Relaxed structures: Si

In pure Si, a fraction x of the Si atoms was replaced by Sn. Every composition used one cell of 8 atoms, and the atoms and the lattice relaxed.

Si (Fd-3m), relaxed in RPBE (GPAW):
{"group": "Fd-3m", "origin": 2, "cell": {"a": 5.507}, "sites": [["Si", "8a", 0.125, 0.125, 0.125]]}

SnSi (F-43m), relaxed in RPBE (GPAW):
{"group": "F-43m", "cell": {"a": 6.115}, "sites": [["Si", "4c", 0.25, 0.25, 0.25], ["Sn", "4a", 0, 0, 0]]}

Sn3Si (P-4m2), relaxed in PBEsol (VASP):
{"group": "P-4m2", "cell": {"a": 4.417, "c": 6.298}, "sites": [["Si", "1c", 0.5, 0.5, 0.5], ["Sn", "1a", 0, 0, 0], ["Sn", "2g", 0, 0.5, 0.2711]]}
